Relaxed structures: Zr3Ir

In Zr3Ir, one Ir atom in 8 was replaced by Co or Cu. All runs used one cell of 32 atoms, in which the atoms and the lattice relaxed.

Zr3Ir (C2), relaxed in r2SCAN:
{"group": "C2", "cell": {"a": 12.196, "b": 10.767, "c": 5.724, "beta": 117.99}, "sites": [["Ir", "2b", 0, 0.2924, 0.5], ["Ir", "2b", 0, 0.7076, 0.5], ["Ir", "4c", 0.2075, 0.5, 0.2075], ["Zr", "2a", 0, 0.3539, 0], ["Zr", "2a", 0, 0.646, 0], ["Zr", "4c", 0.0956, 0.9044, 0.857], ["Zr", "4c", 0.0957, 0.0956, 0.3343], ["Zr", "4c", 0.146, 0.5, 0.646], ["Zr", "4c", 0.2057, 0.7943, 0.4592], ["Zr", "4c", 0.2057, 0.2057, 0.9522]]}

Zr3Ir (C2), relaxed in PBEsol:
{"group": "C2", "cell": {"a": 12.07, "b": 10.67, "c": 5.644, "beta": 117.87}, "sites": [["Ir", "2b", 0, 0.2922, 0.5], ["Ir", "2b", 0, 0.7078, 0.5], ["Ir", "4c", 0.2078, 0.5, 0.2077], ["Zr", "2a", 0, 0.3544, 0], ["Zr", "2a", 0, 0.6455, 0], ["Zr", "4c", 0.0953, 0.9047, 0.8569], ["Zr", "4c", 0.0953, 0.0953, 0.3337], ["Zr", "4c", 0.1455, 0.5, 0.6456], ["Zr", "4c", 0.2061, 0.7938, 0.4555], ["Zr", "4c", 0.2062, 0.2062, 0.9567]]}

Zr3Ir (C2), relaxed in HSE06:
{"group": "C2", "cell": {"a": 12.163, "b": 10.726, "c": 5.729, "beta": 118.1}, "sites": [["Ir", "2b", 0, 0.2915, 0.5], ["Ir", "2b", 0, 0.7085, 0.5], ["Ir", "4c", 0.2084, 0.5, 0.2084], ["Zr", "2a", 0, 0.354, 0], ["Zr", "2a", 0, 0.646, 0], ["Zr", "4c", 0.0957, 0.9044, 0.8549], ["Zr", "4c", 0.0957, 0.0956, 0.3367], ["Zr", "4c", 0.146, 0.5, 0.646], ["Zr", "4c", 0.2061, 0.7939, 0.4602], ["Zr", "4c", 0.2061, 0.2061, 0.952]]}

Co substituting for Ir in Zr3Ir (C2), 1 in 8, relaxed in r2SCAN:
32
Lattice="-5.3549 5.3819 2.853 5.3601 5.3807 2.8649 -0.0125 -0.0036 -11.4292" pbc="T T T"
Zr -0.997 1.086 -10.001
Zr 2.163 2.224 -9.965
Co -0.008 3.179 -8.567
Zr -1.558 5.322 -8.56
Zr 1.539 5.319 -8.569
Zr -2.168 2.241 -7.176
Zr 0.968 1.108 -7.141
Zr -0.001 3.824 -5.74
Ir -2.247 5.378 -5.713
Ir 2.235 5.381 -5.709
Zr -0.012 6.934 -5.715
Zr -1.019 1.047 -4.373
Zr 1.002 9.725 -4.375
Zr 2.194 2.224 -4.257
Zr -2.192 8.548 -4.254
Ir -0.006 3.147 -2.855
Zr -1.586 5.38 -2.865
Zr 1.574 5.381 -2.862
Ir -0.004 7.603 -2.852
Zr 2.198 8.542 -1.451
Zr 1.023 1.032 -1.339
Zr -1 9.728 -1.343
Zr -0.006 3.808 0.031
Ir -2.239 5.375 -0.007
Ir 2.236 5.371 0.005
Zr 0.003 6.929 0.004
Zr 3.147 7.591 1.407
Zr -2.195 8.54 1.447
Zr 0.998 9.711 1.38
Ir 0.002 7.586 2.856
Zr 2.186 8.544 4.268
Zr -1.002 9.713 4.345

Co substituting for Ir in Zr3Ir (C2), 1 in 8, relaxed in PBEsol:
32
Lattice="-5.3217 5.3173 2.8109 5.327 5.3149 2.8255 -0.0155 -0.0034 -11.2664" pbc="T T T"
Zr -1.003 1.061 -9.868
Zr 2.149 2.201 -9.845
Co -0.013 3.142 -8.446
Zr -1.545 5.259 -8.438
Zr 1.512 5.253 -8.446
Zr -2.162 2.22 -7.055
Zr 0.972 1.08 -7.032
Zr -0.002 3.771 -5.659
Ir -2.228 5.312 -5.632
Ir 2.215 5.316 -5.629
Zr -0.013 6.849 -5.631
Zr -1.016 1.021 -4.307
Zr 0.996 9.619 -4.303
Zr 2.188 2.2 -4.223
Zr -2.182 8.442 -4.22
Ir -0.005 3.101 -2.813
Zr -1.563 5.313 -2.825
Zr 1.557 5.315 -2.821
Ir -0.004 7.518 -2.811
Zr 2.192 8.433 -1.405
Zr -0.997 9.623 -1.328
Zr -0.008 3.76 0.032
Ir -2.221 5.309 -0.004
Ir 2.214 5.304 0.004
Zr 0.001 6.849 0.002
Zr 3.121 7.499 1.418
Zr -2.19 8.43 1.405
Zr 1.001 9.61 1.352
Zr -4.306 6.326 1.487
Ir 0 7.505 2.815
Zr 2.173 8.435 4.23
Zr -1.008 9.61 4.29

Co substituting for Ir in Zr3Ir (C2), 1 in 8, relaxed in HSE06:
32
Lattice="-5.3179 5.3737 2.8583 5.3245 5.374 2.8705 -0.0127 -0.0028 -11.4524" pbc="T T T"
Zr -0.966 1.11 -9.99
Zr 2.16 2.231 -9.984
Co -0.003 3.161 -8.584
Zr -1.553 5.308 -8.581
Zr 1.552 5.31 -8.582
Zr 0.93 1.14 -7.197
Zr -2.16 2.246 -7.186
Zr 0 3.832 -5.737
Ir -2.249 5.374 -5.725
Ir 2.241 5.374 -5.721
Zr -0.011 6.92 -5.729
Zr -1.012 1.055 -4.394
Zr 0.992 9.71 -4.396
Zr 2.182 2.229 -4.253
Zr -2.177 8.527 -4.245
Ir -0.009 3.138 -2.863
Zr -1.589 5.375 -2.874
Zr 1.565 5.374 -2.867
Ir -0.005 7.6 -2.858
Zr 2.182 8.527 -1.462
Zr 1.017 1.036 -1.331
Zr -0.988 9.71 -1.332
Zr -0.005 3.805 0.016
Ir -2.239 5.363 -0.013
Ir 2.237 5.363 0.009
Zr 0.007 6.908 0.006
Zr 3.121 7.59 1.392
Zr -2.177 8.524 1.444
Zr 0.968 9.677 1.423
Ir 0.005 7.562 2.864
Zr 2.175 8.524 4.273
Zr -0.975 9.686 4.319

Cu substituting for Ir in Zr3Ir (C2), 1 in 8, relaxed in r2SCAN:
32
Lattice="-5.4323 5.3528 2.8608 5.4214 5.3485 2.8479 0.0135 -0.0031 -11.4116" pbc="T T T"
Cu 0.002 3.106 -8.555
Zr -4.377 4.357 -7.221
Zr 4.307 6.314 -7.168
Zr -3.173 7.547 -7.116
Zr -0.031 3.762 -5.693
Ir -2.235 5.343 -5.695
Ir 2.216 5.328 -5.734
Zr -0.004 6.921 -5.709
Zr 3.154 7.537 -4.293
Zr -2.214 8.486 -4.26
Zr 4.39 4.361 -4.228
Zr -4.336 6.32 -4.215
Ir 0.013 3.103 -2.854
Zr -1.557 5.348 -2.858
Zr 1.573 5.343 -2.849
Ir 0.007 7.594 -2.848
Zr -4.346 4.366 -1.509
Zr 4.369 6.337 -1.493
Zr 2.242 8.48 -1.453
Zr -2.228 2.208 -1.431
Zr 3.196 3.155 -1.403
Zr -3.173 7.547 -1.41
Zr 0.037 3.768 -0.01
Ir -2.21 5.339 0.023
Ir 2.231 5.352 0.001
Zr 0.004 6.929 0.006
Zr -4.346 6.339 1.471
Zr 4.339 4.354 1.553
Zr -1.569 5.396 2.844
Zr 1.546 5.396 2.864
Ir -0.014 7.622 2.854
Zr 2.202 8.513 4.265

Cu substituting for Ir in Zr3Ir (C2), 1 in 8, relaxed in PBEsol:
32
Lattice="-5.3693 5.3118 2.815 5.3657 5.3107 2.8103 0.005 -0.0021 -11.2466" pbc="T T T"
Cu -0.003 3.09 -8.432
Zr -4.343 4.324 -7.11
Zr 4.275 6.287 -7.072
Zr -3.144 7.502 -7.038
Ir 2.2 5.288 -5.65
Zr -0.029 3.74 -5.617
Ir -2.219 5.303 -5.614
Zr -0.005 6.853 -5.624
Zr 4.354 4.327 -4.163
Zr -4.302 6.289 -4.157
Zr 3.121 7.498 -4.21
Zr -2.186 8.416 -4.22
Ir 0.012 3.081 -2.813
Zr -1.541 5.306 -2.817
Zr 1.558 5.303 -2.812
Ir 0.008 7.531 -2.807
Zr -4.315 4.328 -1.489
Zr 4.333 6.299 -1.477
Zr -2.208 2.199 -1.386
Zr 3.159 3.125 -1.409
Zr -3.133 7.5 -1.415
Zr 2.222 8.414 -1.406
Zr 0.033 3.752 -0.006
Ir -2.199 5.299 0.021
Ir 2.22 5.314 0.001
Zr 0.006 6.863 0.004
Zr 4.304 4.319 1.524
Zr -4.314 6.299 1.459
Zr -1.546 5.349 2.804
Zr 1.531 5.35 2.824
Ir -0.01 7.56 2.811
Zr 2.175 8.441 4.229

Cu substituting for Ir in Zr3Ir (C2), 1 in 8, relaxed in HSE06:
32
Lattice="-5.4505 5.3151 2.879 5.4187 5.2991 2.8485 0.0321 -0.0064 -11.4428" pbc="T T T"
Cu 0.011 3.047 -8.572
Zr -4.368 4.333 -7.245
Zr 4.274 6.215 -7.162
Zr -3.156 7.481 -7.127
Ir 2.209 5.275 -5.758
Zr -0.039 3.714 -5.687
Ir -2.232 5.299 -5.706
Zr -0.008 6.88 -5.726
Zr 4.381 4.337 -4.257
Zr 3.126 7.458 -4.31
Zr -2.231 8.411 -4.271
Zr -4.297 6.222 -4.224
Ir 0.016 3.057 -2.866
Zr -1.54 5.311 -2.87
Ir 0.006 7.568 -2.852
Zr 1.559 5.299 -2.846
Zr -4.316 4.358 -1.507
Zr 4.353 6.251 -1.474
Zr 2.252 8.396 -1.466
Zr -2.239 2.198 -1.433
Zr 3.192 3.129 -1.402
Zr -3.167 7.483 -1.405
Zr 0.044 3.726 -0.029
Ir -2.203 5.298 0.033
Ir 2.221 5.308 0.003
Zr -0.002 6.892 0.012
Zr -3.217 3.142 1.424
Zr -4.335 6.266 1.445
Zr 4.311 4.331 1.566
Zr -1.58 5.381 2.839
Zr 1.529 5.378 2.882
Ir -0.029 7.602 2.864
